Monoclinic Na2PdNiO4 from first principles

The starting structure is a calculated one, made by putting other elements into a structure from the Materials Project or the Crystallography Open Database and relaxing it with the learned potential PET-OMat.

Our DFT code relaxed the cell in r2SCAN, with our DFT code's soft PAW datasets, plane waves to 500 eV, Gaussian smearing of 0.1 eV. That geometry also served for PBEsol+SOC (VASP). A copy was also relaxed with PBEsol (our DFT code).

Computing times, on virtual CPUs of a shared AMD EPYC server
Method | k-points | One run
r2SCAN (our DFT code) | 7×12×7 | 66 s on 2 CPUs
PBEsol (our DFT code) | 7×12×7 | 91 s on 1 CPU
PBEsol+SOC (VASP) | 7×12×7 | not given
TASK (VASP) | 7×12×7 | not given
r2SCAN (our DFT code, second run) | 7×12×7 | 63 s on 2 CPUs
HSE06 (our DFT code) | 7×11×7 | 77 s on 8 CPUs
PBEsol+DMFT (w2dynamics) | 12×8×6 | not given
One run is the wall time to compute the 8-atom cell from scratch, at fixed geometry with those k-points, plus any analysis of its bands, orbitals and charges, which differs between methods. DMFT's k-points and times are for primitive cells, which can have fewer atoms, and one run covers its bands and all the iterations of its loop.

r2SCAN tends to overstate a metal's moments. r2SCAN often misses the gap of magnetic compounds like this one. The density of states is a broadened average over interpolated bands, and can be 20% or more from the value at the Fermi level itself. Bulk Na2PdNiO4 was computed with parallel spins. At its relaxed geometry under PBEsol, the lower of two antiparallel starts ends within 15 meV per magnetic atom, so the true order is left open.

data_Na2PdNiO4
_symmetry_space_group_name_H-M 'P2/m'
_symmetry_Int_Tables_number 10
_cell_length_a 5.318
_cell_length_b 3.05
_cell_length_c 5.495
_cell_angle_alpha 90
_cell_angle_beta 108.71
_cell_angle_gamma 90
loop_
_atom_site_label
_atom_site_fract_x
_atom_site_fract_y
_atom_site_fract_z
O1 0.24 0 0.7027
O2 0.2746 0.5 0.2988
Na1 0 0 0
Na2 0.5 0.5 0
Ni1 0 0.5 0.5
Pd1 0.5 0 0.5

At 0 K, PBEsol finds no imaginary vibration at the zone centre.

Property | Method and value
Formation energy (eV/atom) | r2SCAN gives −1.247, PBEsol gives −1.037
Bulk modulus (GPa) | PBEsol gives 119
Density of states within 0.4 eV of E_F (states/eV per atom) | r2SCAN gives 0.19, PBEsol gives 0.35, PBEsol+SOC gives 0.34
Shear modulus (GPa) | PBEsol gives 60

The hybrid HSE06 in our DFT code disagrees on the density of states within 0.4 eV of E_F, giving 0.00 states/eV per atom.